Crystal record: In2Ga2ZnCuO8 (Pm)

This crystal was modelled from InGaZnO4 (R3m) by replacing 50% of the Zn by Cu in an ordered pattern.

We optimised the atoms and lattice with plane-wave r2SCAN in VASP, keeping the symmetry. We then ran the hybrid HSE06 (VASP) on the result. For comparison we relaxed it with PBEsol (VASP).

Computing times, on virtual CPUs of a shared Intel Xeon server
Method | k-points | One run
r2SCAN (VASP) | 9×5×4 | not given
PBEsol (VASP) | 9×5×4 | not given
TM (VASP) | 9×5×4 | not given
SCAN (VASP) | 9×5×4 | not given
HSE12 (VASP) | 5×3×2 | not given
HSE06 (VASP) | 5×3×2 | not given
PBEsol+DMFT (w2dynamics) | 10×6×4 | 12 min on 8 CPUs
One run is the wall time to compute the 14-atom cell from scratch, at fixed geometry with those k-points, plus any analysis of its bands, orbitals and charges, which differs between methods. DMFT's k-points and times are for primitive cells, which can have fewer atoms, and one run covers its bands and all the iterations of its loop.

Optical values are for the mean permittivity over polarisations, from direct transitions, broadened by 0.1 eV or more, and lack excitons, local fields and phonons. They have a k-mesh of their own (12×8×6), which can leave them a few per cent off. The onset of absorption is not the band gap. In tests on known crystals, it was typically 23% too low in PBEsol and 8% too low in r2SCAN. Where d or f shells are partly filled, semilocal DFT can put their empty levels several eV too low, or make an insulator a metal, and the spectrum is then far off. The spins were started parallel, and another order may lie lower.

Monoclinic, Pm (No. 6), with a = 5.818 Å, b = 3.363 Å, c = 8.570 Å, β = 102.9°
O 1a (0.092, 0, 0.272), 1b (0.598, 1/2, 0.296), 1b (0.845, 1/2, 0.058), 1a (0.365, 0, 0.061), 1b (0.009, 1/2, 0.520), 1a (0.505, 0, 0.524), 1a (0.925, 0, 0.778), 1b (0.420, 1/2, 0.767)
Cu 1a (0.006, 0, 0.012)
Zn 1b (0.500, 1/2, 0.001)
Ga 1b (0.926, 1/2, 0.289), 1a (0.435, 0, 0.293)
In 1a (0.215, 0, 0.652), 1b (0.716, 1/2, 0.650)

At 0 K, the machine-learned potential SevenNet-l3i5 finds no imaginary vibration in a supercell of 28 atoms. Its r2SCAN energy of mixing from InGaZnO4 and InGaCuO4 in the R3m structure is +7 meV/atom.

Property | r2SCAN | HSE06 | PBEsol
Band gap (eV) | 0.12 | 1.91 | 0.00
Formation energy (eV/atom) | −1.734 | n/a | −1.563
Spin moment per atom (μB) | 0.07 | 0.07 | 0.07
Volume per atom (Å³) | 11.68 | n/a | 11.66
Onset of strong absorption (10 per μm), in eV | 3.28 | n/a | n/a

The r2SCAN gap is so narrow that the bands may be crossed or inverted. The hybrid HSE12 in the program VASP disagrees on the band gap, giving 2.53 eV. Dynamical mean-field theory (PBEsol+DMFT in w2dynamics; U = 9.4 eV and J = 0.98 eV on Cu d; a static U of 8 eV on O p) describes the paramagnet at 600 K. Such results depend on U and J, and a gap is typically 0.6 eV off. The paramagnet is an insulator, whose gap is set by a wide band with few states. It has a gap of about 2.4 eV and unscreened d moments of up to 0.9 μB.